Relaxed structures: ScGe2SbTe5

A uniaxial stress strained ScGe2SbTe5 along [11-20]. Positive strain is tensile. Indices refer to the conventional cell of the ordered crystal (P3m1). The atoms and the rest of the lattice relaxed, so that the only stress is the imposed one.

ScGe2SbTe5 (P3m1), -1% uniaxial strain along [11-20], relaxed in rev-vdW-DF2 (VASP):
{"group": "Cm", "cell": {"a": 7.318, "b": 4.172, "c": 17.115, "beta": 90.32}, "sites": [["Ge", "2a", 0.1659, 0.5, 0.8988], ["Ge", "2a", 0.332, 0, 0.1034], ["Sb", "2a", 0.4986, 0.5, 0.3241], ["Sc", "2a", 0.0005, 0, 0.6821], ["Te", "2a", 0.0008, 0, 0.993], ["Te", "2a", 0.1669, 0.5, 0.1967], ["Te", "2a", 0.1674, 0.5, 0.5908], ["Te", "2a", 0.333, 0, 0.4245], ["Te", "2a", 0.3349, 0, 0.7865]]}

ScGe2SbTe5 (P3m1), -0.5% uniaxial strain along [11-20], relaxed in rev-vdW-DF2 (VASP):
{"group": "Cm", "cell": {"a": 7.309, "b": 4.193, "c": 17.087, "beta": 90.16}, "sites": [["Ge", "2a", 0.1663, 0.5, 0.8988], ["Ge", "2a", 0.3327, 0, 0.1035], ["Sb", "2a", 0.4993, 0.5, 0.3241], ["Sc", "2a", 0.0002, 0, 0.682], ["Te", "2a", 0.0004, 0, 0.993], ["Te", "2a", 0.1668, 0.5, 0.1968], ["Te", "2a", 0.167, 0.5, 0.5909], ["Te", "2a", 0.3332, 0, 0.4244], ["Te", "2a", 0.3341, 0, 0.7865]]}

ScGe2SbTe5 (P3m1), +0.5% uniaxial strain along [11-20], relaxed in rev-vdW-DF2 (VASP):
{"group": "Cm", "cell": {"a": 7.289, "b": 4.235, "c": 17.04, "beta": 90.16}, "sites": [["Ge", "2a", 0.1662, 0.5, 0.1035], ["Ge", "2a", 0.3331, 0, 0.8989], ["Sb", "2a", 0.4995, 0.5, 0.324], ["Sc", "2a", 0.0001, 0, 0.682], ["Te", "2a", 0.0004, 0, 0.993], ["Te", "2a", 0.1665, 0.5, 0.4242], ["Te", "2a", 0.1673, 0.5, 0.7864], ["Te", "2a", 0.3335, 0, 0.1967], ["Te", "2a", 0.3335, 0, 0.5911]]}

ScGe2SbTe5 (P3m1), +1% uniaxial strain along [11-20], relaxed in rev-vdW-DF2 (VASP):
{"group": "Cm", "cell": {"a": 7.281, "b": 4.256, "c": 17.014, "beta": 90.3}, "sites": [["Ge", "2a", 0.1658, 0.5, 0.1035], ["Ge", "2a", 0.3329, 0, 0.899], ["Sb", "2a", 0.4989, 0.5, 0.3241], ["Sc", "2a", 0.0002, 0, 0.682], ["Te", "2a", 0.0007, 0, 0.993], ["Te", "2a", 0.1663, 0.5, 0.4243], ["Te", "2a", 0.1679, 0.5, 0.7863], ["Te", "2a", 0.3336, 0, 0.1967], ["Te", "2a", 0.3339, 0, 0.5911]]}

ScGe2SbTe5 (P3m1), +1% uniaxial strain along [11-20], other dimensions held, relaxed in rev-vdW-DF2 (VASP):
{"group": "Cm", "cell": {"a": 7.299, "b": 4.256, "c": 17.069, "beta": 90.0}, "sites": [["Ge", "2a", 0.1657, 0.5, 0.8966], ["Ge", "2a", 0.3338, 0, 0.1009], ["Sb", "2a", 0.4975, 0.5, 0.6764], ["Sc", "2a", 0.0014, 0, 0.3176], ["Te", "2a", 0.0007, 0, 0.007], ["Te", "2a", 0.1642, 0.5, 0.5766], ["Te", "2a", 0.1686, 0.5, 0.2133], ["Te", "2a", 0.3326, 0, 0.8034], ["Te", "2a", 0.3355, 0, 0.4081]]}
